Relaxed structures: MgAu

Films of MgAu with (110) faces were cut to different thicknesses. Each has the bulk's composition, and bare surfaces. The in-plane lattice was held at the bulk's, and all atoms relaxed.

The (110) surface of MgAu (Pm-3m), 6.9 Å film, relaxed in PBEsol (GPAW):
6
Lattice="3.2607 0 0 0 4.6114 0 0 0 17.6117" pbc="T T F"
Mg 1.63 0 6.448
Au 0 2.306 6.606
Au 0 0 8.806
Mg 1.63 2.306 8.806
Au 0 2.306 11.006
Mg 1.63 0 11.164

The (110) surface of MgAu (Pm-3m), 16.1 Å film, relaxed in PBEsol (GPAW):
14
Lattice="3.2607 0 0 0 4.6114 0 0 0 26.8352" pbc="T T F"
Mg 1.63 0 6.434
Au 0 2.306 6.598
Au 0 0 8.787
Mg 1.63 2.306 8.83
Mg 1.63 0 11.101
Au 0 2.306 11.126
Au 0 0 13.418
Mg 1.63 2.306 13.418
Mg 1.63 0 15.734
Au 0 2.306 15.709
Au 0 0 18.048
Mg 1.63 2.306 18.005
Au 0 2.306 20.237
Mg 1.63 0 20.401

The (110) surface of MgAu (Pm-3m), 20.8 Å film, relaxed in PBEsol (GPAW):
18
Lattice="3.2607 0 0 0 4.6114 0 0 0 31.4469" pbc="T T F"
Mg 1.63 0 6.429
Au 0 2.306 6.606
Au 0 0 8.772
Mg 1.63 2.306 8.832
Mg 1.63 0 11.092
Au 0 2.306 11.123
Au 0 0 13.41
Mg 1.63 2.306 13.416
Mg 1.63 0 15.723
Au 0 2.306 15.723
Au 0 0 18.037
Mg 1.63 2.306 18.031
Au 0 2.306 20.323
Mg 1.63 0 20.354
Mg 1.63 2.306 22.615
Au 0 0 22.675
Au 0 2.306 24.841
Mg 1.63 0 25.018
